Relaxed structures: ZrTa3C4

In ZrTa3C4, every Ta atom was replaced by Nb or Hf. Each began in the structure of ZrTa3C4, and the atoms and the lattice relaxed within its symmetry.

ZrTa3C4 (Pmmm), relaxed in r2SCAN (VASP):
{"group": "Pmmm", "cell": {"a": 3.195, "b": 4.516, "c": 6.406}, "sites": [["C", "1b", 0.5, 0, 0], ["C", "1d", 0.5, 0, 0.5], ["C", "2r", 0, 0.5, 0.2414], ["Ta", "1f", 0.5, 0.5, 0], ["Ta", "2q", 0, 0, 0.2472], ["Zr", "1h", 0.5, 0.5, 0.5]]}

ZrHf3C4 (Pmmm), held on the lattice of ZrTa3C4, relaxed in r2SCAN (VASP):
{"group": "Pmmm", "cell": {"a": 3.195, "b": 4.516, "c": 6.406}, "sites": [["C", "1b", 0.5, 0, 0], ["C", "1d", 0.5, 0, 0.5], ["C", "2r", 0, 0.5, 0.2471], ["Hf", "1f", 0.5, 0.5, 0], ["Hf", "2q", 0, 0, 0.2492], ["Zr", "1h", 0.5, 0.5, 0.5]]}

ZrHf3C4 (Pmmm), held on the lattice of ZrTa3C4, relaxed in PBEsol (VASP):
{"group": "Pmmm", "cell": {"a": 3.175, "b": 4.489, "c": 6.365}, "sites": [["C", "1b", 0.5, 0, 0], ["C", "1d", 0.5, 0, 0.5], ["C", "2r", 0, 0.5, 0.2474], ["Hf", "1f", 0.5, 0.5, 0], ["Hf", "2q", 0, 0, 0.2493], ["Zr", "1h", 0.5, 0.5, 0.5]]}
